Relaxed structures: CoNiB2

In CoNiB2, every Ni atom was replaced by Fe, Pd or Pt. Each began in the structure of CoNiB2, and the atoms and the lattice relaxed within its symmetry.

CoNiB2 (Amm2), relaxed in rMS-RPBEl (VASP):
{"group": "Amm2", "cell": {"a": 2.981, "b": 2.889, "c": 7.257}, "sites": [["B", "2a", 0, 0, 0.7125], ["B", "2b", 0.5, 0, 0.5708], ["Co", "2a", 0, 0, 0.9994], ["Ni", "2b", 0.5, 0, 0.2889]]}

CoFeB2 (Amm2), spin-polarized, relaxed in r2SCAN (our DFT code):
{"group": "Amm2", "cell": {"a": 2.965, "b": 2.878, "c": 7.289}, "sites": [["B", "2a", 0, 0, 0.7143], ["B", "2b", 0.5, 0, 0.5691], ["Co", "2a", 0, 0, 0.004], ["Fe", "2b", 0.5, 0, 0.2842]]}

CoFeB2 (Amm2), spin-polarized, relaxed in rMS-RPBEl (VASP) (doubtful):
{"group": "Amm2", "cell": {"a": 3.051, "b": 2.796, "c": 7.312}, "sites": [["B", "2a", 0, 0, 0.7168], ["B", "2b", 0.5, 0, 0.5698], ["Co", "2a", 0, 0, 0.0028], ["Fe", "2b", 0.5, 0, 0.2823]]}

CoFeB2 (Amm2), spin-polarized, relaxed in HSE06 (our DFT code) (doubtful):
{"group": "Amm2", "cell": {"a": 2.961, "b": 2.951, "c": 7.378}, "sites": [["B", "2a", 0, 0, 0.7085], ["B", "2b", 0.5, 0, 0.5738], ["Co", "2a", 0, 0, 0], ["Fe", "2b", 0.5, 0, 0.2893]]}

CoPdB2 (Amm2), relaxed in PBEsol (our DFT code):
{"group": "Amm2", "cell": {"a": 3.052, "b": 3.049, "c": 7.645}, "sites": [["B", "2a", 0, 0, 0.6985], ["B", "2b", 0.5, 0, 0.5708], ["Co", "2a", 0, 0, 0.0075], ["Pd", "2b", 0.5, 0, 0.2947]]}

CoPdB2 (Amm2), relaxed in rMS-RPBEl (VASP):
{"group": "Amm2", "cell": {"a": 3.056, "b": 3.071, "c": 7.689}, "sites": [["B", "2a", 0, 0, 0.3017], ["B", "2b", 0.5, 0, 0.4285], ["Co", "2a", 0, 0, 0.9937], ["Pd", "2b", 0.5, 0, 0.7045]]}

CoPdB2 (Amm2), relaxed in HSE06 (our DFT code):
{"group": "Amm2", "cell": {"a": 3.039, "b": 3.012, "c": 7.781}, "sites": [["B", "2a", 0, 0, 0.6932], ["B", "2b", 0.5, 0, 0.5699], ["Co", "2a", 0, 0, 0.0107], ["Pd", "2b", 0.5, 0, 0.2977]]}

CoPtB2 (Amm2), unstable to distortion according to a learned potential, relaxed in r2SCAN (our DFT code):
{"group": "Amm2", "cell": {"a": 3.123, "b": 3.162, "c": 7.461}, "sites": [["B", "2a", 0, 0, 0.295], ["B", "2b", 0.5, 0, 0.427], ["Co", "2a", 0, 0, 0.9996], ["Pt", "2b", 0.5, 0, 0.7068]]}

CoPtB2 (Amm2), unstable to distortion according to a learned potential, relaxed in PBEsol (our DFT code):
{"group": "Amm2", "cell": {"a": 3.119, "b": 3.142, "c": 7.44}, "sites": [["B", "2a", 0, 0, 0.2943], ["B", "2b", 0.5, 0, 0.4271], ["Co", "2a", 0, 0, 0.9995], ["Pt", "2b", 0.5, 0, 0.7075]]}

CoPtB2 (Amm2), unstable to distortion according to a learned potential, relaxed in rMS-RPBEl (VASP):
{"group": "Amm2", "cell": {"a": 3.116, "b": 3.156, "c": 7.483}, "sites": [["B", "2a", 0, 0, 0.2942], ["B", "2b", 0.5, 0, 0.4268], ["Co", "2a", 0, 0, 0.0005], ["Pt", "2b", 0.5, 0, 0.7068]]}

CoPtB2 (Amm2), unstable to distortion according to a learned potential, relaxed in HSE06 (our DFT code):
{"group": "Amm2", "cell": {"a": 3.1, "b": 3.115, "c": 7.516}, "sites": [["B", "2a", 0, 0, 0.2963], ["B", "2b", 0.5, 0, 0.4282], ["Co", "2a", 0, 0, 0.9989], ["Pt", "2b", 0.5, 0, 0.7051]]}

CoPtB2 (Amm2), held on the lattice of CoNiB2, relaxed in r2SCAN (our DFT code):
{"group": "Amm2", "cell": {"a": 2.971, "b": 2.897, "c": 7.206}, "sites": [["B", "2a", 0, 0, 0.7041], ["B", "2b", 0.5, 0, 0.5712], ["Co", "2a", 0, 0, 0.0019], ["Pt", "2b", 0.5, 0, 0.2944]]}

CoPtB2 (Amm2), held on the lattice of CoNiB2, relaxed in PBEsol (our DFT code):
{"group": "Amm2", "cell": {"a": 2.975, "b": 2.873, "c": 7.21}, "sites": [["B", "2a", 0, 0, 0.7045], ["B", "2b", 0.5, 0, 0.5708], ["Co", "2a", 0, 0, 0.0021], ["Pt", "2b", 0.5, 0, 0.2942]]}

CoPtB2 (Amm2), held on the lattice of CoNiB2, relaxed in rMS-RPBEl (VASP):
{"group": "Amm2", "cell": {"a": 2.981, "b": 2.889, "c": 7.257}, "sites": [["B", "2a", 0, 0, 0.7048], ["B", "2b", 0.5, 0, 0.571], ["Co", "2a", 0, 0, 0.0013], ["Pt", "2b", 0.5, 0, 0.2945]]}

CoPtB2 (Amm2), held on the lattice of CoNiB2, relaxed in HSE06 (our DFT code):
{"group": "Amm2", "cell": {"a": 2.966, "b": 2.866, "c": 7.197}, "sites": [["B", "2a", 0, 0, 0.7039], ["B", "2b", 0.5, 0, 0.5709], ["Co", "2a", 0, 0, 0.0016], ["Pt", "2b", 0.5, 0, 0.2952]]}
